Relaxed structures: CaCuP

One point defect at a time was put into CaCuP: P vacancy; Ca vacancy; P interstitial. The perfect cell has 24 atoms. Its lattice was held, and the atoms relaxed.

CaCuP (P63/mmc), relaxed in PBEsol (VASP):
{"group": "P6_3/mmc", "cell": {"a": 3.987, "c": 7.799}, "sites": [["Ca", "2a", 0, 0, 0], ["Cu", "2d", "1/3", "2/3", 0.75], ["P", "2c", "1/3", "2/3", 0.25]]}

A neutral P vacancy in CaCuP (P63/mmc), 24-atom cell, relaxed in PBEsol (VASP):
{"group": "P-6m2", "cell": {"a": 7.974, "c": 7.799}, "sites": [["Ca", "2i", "2/3", "1/3", 0.2435], ["Ca", "6n", 0.1667, 0.3334, 0.251], ["Cu", "1b", 0, 0, 0.5], ["Cu", "1c", "1/3", "2/3", 0], ["Cu", "3j", 0.3324, 0.1662, 0], ["Cu", "3k", 0.5084, 0.0169, 0.5], ["P", "1a", 0, 0, 0], ["P", "3j", 0.0014, 0.5007, 0], ["P", "3k", 0.3292, 0.1646, 0.5]]}

A neutral Ca vacancy in CaCuP (P63/mmc), 24-atom cell, relaxed in PBEsol (VASP):
{"group": "P-3m1", "cell": {"a": 7.974, "c": 7.799}, "sites": [["Ca", "1a", 0, 0, 0], ["Ca", "3e", 0, 0.5, 0], ["Ca", "3f", 0, 0.5, 0.5], ["Cu", "2d", "1/3", "2/3", 0.7558], ["Cu", "6i", 0.1637, 0.3273, 0.2579], ["P", "2d", "1/3", "2/3", 0.2564], ["P", "6i", 0.1676, 0.3352, 0.7536]]}

A neutral P interstitial in CaCuP (P63/mmc), 24-atom cell, relaxed in PBEsol (VASP):
{"group": "P-6m2", "cell": {"a": 7.974, "c": 7.799}, "sites": [["Ca", "2g", 0, 0, 0.2386], ["Ca", "6n", 0.5115, 0.023, 0.2606], ["Cu", "1d", "1/3", "2/3", 0.5], ["Cu", "1e", "2/3", "1/3", 0], ["Cu", "3j", 0.177, 0.354, 0], ["Cu", "3k", 0.3254, 0.1627, 0.5], ["P", "1f", "2/3", "1/3", 0.5], ["P", "2h", "1/3", "2/3", 0.1411], ["P", "3j", 0.3341, 0.1671, 0], ["P", "3k", 0.1643, 0.3287, 0.5]]}
